Relaxed structures: ZrSiC2

In ZrSiC2, one C atom in 18 (site 6 of 6) was replaced by P or As. All runs used one cell of 36 atoms, in which the atoms and the lattice relaxed.

ZrSiC2 (P3m1), relaxed in PBEsol (GPAW):
{"group": "P3m1", "cell": {"a": 3.306, "c": 16.676}, "sites": [["C", "1a", 0, 0, 0.365], ["C", "1a", 0, 0, 0.8857], ["C", "1b", "1/3", "2/3", 0.2178], ["C", "1b", "1/3", "2/3", 0.5532], ["C", "1c", "2/3", "1/3", 0.0291], ["C", "1c", "2/3", "1/3", 0.7008], ["Si", "1a", 0, 0, 0.9969], ["Si", "1b", "1/3", "2/3", 0.3321], ["Si", "1b", "1/3", "2/3", 0.6674], ["Zr", "1a", 0, 0, 0.4991], ["Zr", "1c", "2/3", "1/3", 0.1638], ["Zr", "1c", "2/3", "1/3", 0.8353]]}

P substituting for C (site 6 of 6) in ZrSiC2 (P3m1), 1 in 18, spin-polarized, relaxed in PBEsol (GPAW):
{"group": "P31m", "cell": {"a": 5.769, "c": 16.876}, "sites": [["C", "1a", 0, 0, 0.6983], ["C", "2b", "1/3", "2/3", 0.0234], ["C", "2b", "1/3", "2/3", 0.6986], ["C", "3c", 0, 0.3339, 0.5526], ["C", "3c", 0, 0.3608, 0.2227], ["C", "3c", 0, 0.6675, 0.8807], ["C", "3c", 0, 0.6709, 0.3676], ["P", "1a", 0, 0, 0.0423], ["Si", "3c", 0, 0.3335, 0.6652], ["Si", "3c", 0, 0.3417, 0.3351], ["Si", "3c", 0, 0.6279, 0.9894], ["Zr", "1a", 0, 0, 0.1969], ["Zr", "1a", 0, 0, 0.8306], ["Zr", "2b", "1/3", "2/3", 0.1628], ["Zr", "2b", "1/3", "2/3", 0.8308], ["Zr", "3c", 0, 0.6674, 0.4999]]}

As substituting for C (site 6 of 6) in ZrSiC2 (P3m1), 1 in 18, spin-polarized, relaxed in PBEsol (GPAW):
{"group": "P31m", "cell": {"a": 5.785, "c": 16.832}, "sites": [["As", "1a", 0, 0, 0.0519], ["C", "1a", 0, 0, 0.6974], ["C", "2b", "1/3", "2/3", 0.0216], ["C", "2b", "1/3", "2/3", 0.6983], ["C", "3c", 0, 0.334, 0.5518], ["C", "3c", 0, 0.3691, 0.2215], ["C", "3c", 0, 0.6691, 0.8804], ["C", "3c", 0, 0.6755, 0.3654], ["Si", "3c", 0, 0.3336, 0.665], ["Si", "3c", 0, 0.3491, 0.3343], ["Si", "3c", 0, 0.624, 0.9887], ["Zr", "1a", 0, 0, 0.2158], ["Zr", "1a", 0, 0, 0.8301], ["Zr", "2b", "1/3", "2/3", 0.1607], ["Zr", "2b", "1/3", "2/3", 0.8312], ["Zr", "3c", 0, 0.668, 0.4995]]}
